Relaxed structures: Li5Al4

Films of Li5Al4 with (11-20) faces were cut to different thicknesses. Each has the bulk's composition, and bare surfaces. Indices refer to the conventional cell of the ordered crystal (P-3m1). On the cubic axes of the simpler crystal in which Li and Al aren't told apart, (11-20) is of the type {110}. The in-plane lattice was held at the bulk's, and all atoms relaxed.

Li5Al4 (P-3m1), relaxed in PBE:
{"group": "P-3m1", "cell": {"a": 4.452, "c": 8.405}, "sites": [["Al", "2c", 0, 0, 0.3331], ["Al", "2d", "1/3", "2/3", 0.7774], ["Li", "1a", 0, 0, 0], ["Li", "2d", "1/3", "2/3", 0.1177], ["Li", "2d", "1/3", "2/3", 0.447]]}

The (11-20) surface of Li5Al4 (P-3m1), 4.5 Å film, relaxed in PBE:
18
Lattice="8.4049 0 0 0 7.7118 0 0 0 15.2262" pbc="T T F"
Li 7.129 0.983 5.927
Li 1.276 6.729 5.927
Li 4.003 1.548 6.173
Li 4.401 6.163 6.173
Li 0 3.856 6.361
Al 1.253 1.591 6.823
Al 7.152 6.12 6.823
Al 2.847 3.81 7.124
Al 5.558 3.902 7.124
Al 5.558 0.046 8.102
Al 2.847 7.666 8.102
Al 7.152 2.264 8.403
Al 1.253 5.447 8.403
Li 0 0 8.865
Li 4.401 2.308 9.053
Li 4.003 5.404 9.053
Li 1.276 2.873 9.299
Li 7.129 4.839 9.299

The (11-20) surface of Li5Al4 (P-3m1), 6.7 Å film, relaxed in PBE:
27
Lattice="8.4049 0 0 0 7.7118 0 0 0 17.4524" pbc="T T F"
Li 7.434 1.243 6.278
Li 0.971 6.469 6.278
Li 4.63 1.336 6.377
Li 3.775 6.376 6.377
Al 1.877 1.313 6.537
Al 2.837 3.796 6.518
Li 0 3.856 6.483
Al 5.568 3.916 6.518
Al 6.528 6.399 6.537
Li 0 0 8.726
Al 2.814 0.003 8.726
Li 3.77 2.535 8.726
Li 0.981 2.608 8.726
Al 6.522 2.565 8.726
Al 1.883 5.147 8.726
Li 7.424 5.104 8.726
Li 4.635 5.177 8.726
Al 5.591 7.708 8.726
Al 1.877 1.313 10.915
Al 2.837 3.796 10.935
Al 5.568 3.916 10.935
Al 6.528 6.399 10.915
Li 0 3.856 10.969
Li 4.63 1.336 11.075
Li 3.775 6.376 11.075
Li 7.434 1.243 11.174
Li 0.971 6.469 11.174

The (11-20) surface of Li5Al4 (P-3m1), 8.9 Å film, relaxed in PBE:
36
Lattice="8.4049 0 0 0 7.7118 0 0 0 19.6787" pbc="T T F"
Li 7.396 1.25 6.128
Li 1.009 6.462 6.128
Li 4.575 1.373 6.418
Li 3.83 6.339 6.418
Al 2.849 3.779 6.476
Al 5.556 3.933 6.476
Al 1.816 1.354 6.569
Li 0 3.856 6.605
Al 6.589 6.358 6.569
Li 0 0 8.458
Al 6.51 2.549 8.573
Al 1.894 5.163 8.573
Al 2.79 0.039 8.684
Al 5.615 7.672 8.684
Li 3.745 2.589 8.765
Li 4.659 5.123 8.765
Li 0.989 2.588 8.875
Li 7.416 5.124 8.875
Li 7.416 1.268 10.804
Li 0.989 6.444 10.804
Li 4.659 1.267 10.914
Li 3.745 6.445 10.914
Al 5.615 3.817 10.995
Al 2.79 3.895 10.995
Al 1.894 1.307 11.106
Al 6.51 6.405 11.106
Li 0 3.856 11.22
Li 0 0 13.073
Al 6.589 2.502 13.11
Al 1.816 5.21 13.11
Al 5.556 0.077 13.203
Al 2.849 7.635 13.203
Li 3.83 2.483 13.261
Li 4.575 5.229 13.261
Li 1.009 2.606 13.551
Li 7.396 5.106 13.551
